Crystal record: Ti3PbO (Pm-3m)

This crystal was built from Ti3SnO (Pm-3m) by replacing Sn by Pb.

The geometry is from PBEsol (our DFT code, 420 eV cutoff) under symmetry constraints. Single-point runs followed with the hybrid HSE06 (our DFT code). Values from the machine-learned potential SevenNet-0 and r2SCAN (VASP) follow a separate relaxation.

Computing times, on virtual CPUs of a shared AMD EPYC server
Method | k-points | One run
PBEsol (our DFT code) | 9×9×9 | 17 s on 1 CPU
r2SCAN (VASP) | 9×9×9 | not given
MS-B86bl (VASP) | 9×9×9 | not given
HSE06 (our DFT code) | 7×7×7 | 34 s on 4 CPUs
SevenNet-0 | n/a | under 1 s on 1 CPU
PBEsol+DMFT (w2dynamics) | 16×16×16 | not given
One run is the wall time to compute the 5-atom cell from scratch, at fixed geometry with those k-points, plus any analysis of its bands, orbitals and charges, which differs between methods. DMFT's k-points and times are for primitive cells, which can have fewer atoms, and one run covers its bands and all the iterations of its loop.

HSE06 tends to make a metal's bands too wide and its moments too large, so a GGA is often nearer to measurement. The density of states is a broadened average over interpolated bands, and can be 20% or more from the value at the Fermi level itself. Bulk Ti3PbO was computed with parallel spins. At its relaxed geometry under PBEsol, the lower of two antiparallel starts ends within 15 meV per magnetic atom, so the true order is left open.

Property | Method and value
Formation energy (eV/atom) | PBEsol gives −1.090, SevenNet-0 gives −1.136
Spin moment per atom (μB) | PBEsol gives 0.42, HSE06 gives 0.92, r2SCAN gives 0.82
Volume per atom (Å³) | PBEsol gives 14.73, SevenNet-0 gives 15.13
Bulk modulus (GPa) | PBEsol gives 146, SevenNet-0 gives 186
Density of states at E_F (states/eV per atom) | PBEsol gives 1.21, HSE06 gives 0.34, r2SCAN gives 0.66
Shear modulus (GPa) | PBEsol gives 33, SevenNet-0 gives 47
Debye temperature from elasticity (K) | PBEsol gives 273, SevenNet-0 gives 329
Highest phonon at Γ (cm⁻¹) | PBEsol gives 494, SevenNet-0 gives 370

It has no band gap in PBEsol, and the states at the Fermi level are mainly Ti d. It has none in HSE06 either. Dynamical mean-field theory (PBEsol+DMFT in w2dynamics; U = 4.6 eV and J = 0.57 eV on Ti d; a static U of 8 eV on O p) describes the paramagnet at 600 K. Such results depend on U and J, and some true Mott insulators stay metals. The paramagnet is a Fermi liquid. It has a mass enhancement of 1.6 and no large unscreened d moment.

At 0 K, PBEsol finds no imaginary vibration at the zone centre.

The crystal is cubic (Pm-3m). Its primitive cell in POSCAR format:
Ti3PbO
1.0
4.1918 0 0
0 4.1918 0
0 0 4.1918
O Ti Pb
1 3 1
Direct
0.5 0.5 0.5
0 0.5 0.5
0.5 0 0.5
0.5 0.5 0
0 0 0